NbAg5 (P4/mmm)

NbAg5 was modelled from ZrAg5 (P4/mmm) by replacing Zr by Hf, then replacing Hf by Nb.

The geometry is from r2SCAN (our DFT code, 500 eV cutoff) under symmetry constraints. Values from the hybrid HSE06 (our DFT code), PBEsol (our DFT code) and the machine-learned potential MACE-MPA-0 follow a separate relaxation.

Computing times, on virtual CPUs of a shared Intel Xeon server
Method | k-points | One run
r2SCAN (our DFT code) | 13×13×3 | 69 s on 1 CPU
r2SCAN (VASP) | 13×13×3 | not given
PBEsol (our DFT code) | 13×13×3 | 53 s on 1 CPU
r2SCAN+rVV10 (VASP) | 13×13×3 | not given
HISS (our DFT code) | 11×11×3 | 96 s on 6 CPUs
HSE06 (our DFT code) | 11×11×3 | 66 s on 6 CPUs
MACE-MPA-0 | n/a | under 1 s on 1 CPU
PBEsol+DMFT (w2dynamics) | 14×14×4 | not given
One run is the wall time to compute the 6-atom cell from scratch, at fixed geometry with those k-points, plus any analysis of its bands, orbitals and charges, which differs between methods. DMFT's k-points and times are for primitive cells, which can have fewer atoms, and one run covers its bands and all the iterations of its loop.

HSE06 tends to make a metal's bands too wide and its moments too large, so a GGA is often nearer to measurement. The density of states is a broadened average over interpolated bands, and can be 20% or more from the value at the Fermi level itself.

data_NbAg5
_symmetry_space_group_name_H-M 'P4/mmm'
_symmetry_Int_Tables_number 123
_cell_length_a 2.825
_cell_length_b 2.825
_cell_length_c 12.985
_cell_angle_alpha 90
_cell_angle_beta 90
_cell_angle_gamma 90
loop_
_atom_site_label
_atom_site_fract_x
_atom_site_fract_y
_atom_site_fract_z
Nb1 0 0 0
Ag1 0.5 0.5 0.5
Ag2 0 0 0.3357
Ag3 0.5 0.5 0.1704

At 0 K, r2SCAN finds no imaginary vibration at the zone centre, though HSE06 finds almost no stiffness against one strain. In r2SCAN it is unstable against its elements.

Property | r2SCAN | HSE06 | PBEsol | MACE-MPA-0
Formation energy (eV/atom) | 0.109 | 0.132 | 0.086 | 0.094
Volume per atom (Å³) | 17.28 | 17.53 | 16.69 | 17.87
Bulk modulus (GPa) | n/a | n/a | 134 | 95
Density of states at E_F (states/eV per atom) | 0.52 | 0.45 | 0.53 | n/a
Shear modulus (GPa) | n/a | n/a | 34 | 23
Debye temperature from elasticity (K) | n/a | n/a | 236 | 197
Highest phonon at Γ (cm⁻¹) | 184 | 178 | 194 | 157

It has no band gap in r2SCAN. It has none in HISS or HSE06 either. Dynamical mean-field theory (PBEsol+DMFT in w2dynamics; U = 3 eV and J = 0.48 eV on Nb d) describes the paramagnet at 600 K. Such results depend on U and J. The paramagnet is a Fermi liquid. It has a mass enhancement of 1.1 and no large unscreened d moment.